Relaxed structures: Cu2Sb2Se5

Sheets with different numbers of (0001) layers were taken from layered Cu2Sb2Se5, stacked as in the bulk. Indices refer to the conventional cell of the ordered crystal (P-3m1). Each sheet stands free in vacuum, and its atoms and in-plane lattice relaxed.

A sheet of Cu2Sb2Se5 (P-3m1), 1 layer, relaxed in PBE+D3(BJ) (VASP):
9
Lattice="3.826 0 0 -1.913 3.3134 0 0 0 25.5094" pbc="T T F"
Se 0 2.209 6.497
Sb 0 0 8.151
Se 1.913 1.104 10.045
Cu 0 2.209 11.368
Se 0 0 12.755
Cu 1.913 1.104 14.142
Se 0 2.209 15.464
Sb 0 0 17.358
Se 1.913 1.104 19.012

A sheet of Cu2Sb2Se5 (P-3m1), 2 layers, relaxed in PBE+D3(BJ) (VASP):
18
Lattice="3.8292 0 0 -1.9146 3.3162 0 0 0 40.5834" pbc="T T F"
Se 0 2.211 6.499
Sb 0 0 8.147
Se 1.915 1.105 10.047
Cu 0 2.211 11.353
Se 0 0 12.755
Cu 1.915 1.105 14.121
Se 0 2.211 15.453
Sb 0 0 17.344
Se 1.915 1.105 19.005
Se 0 2.211 21.578
Sb 0 0 23.239
Se 1.915 1.105 25.13
Cu 0 2.211 26.462
Se 0 0 27.828
Cu 1.915 1.105 29.23
Se 0 2.211 30.536
Sb 0 0 32.436
Se 1.915 1.105 34.085
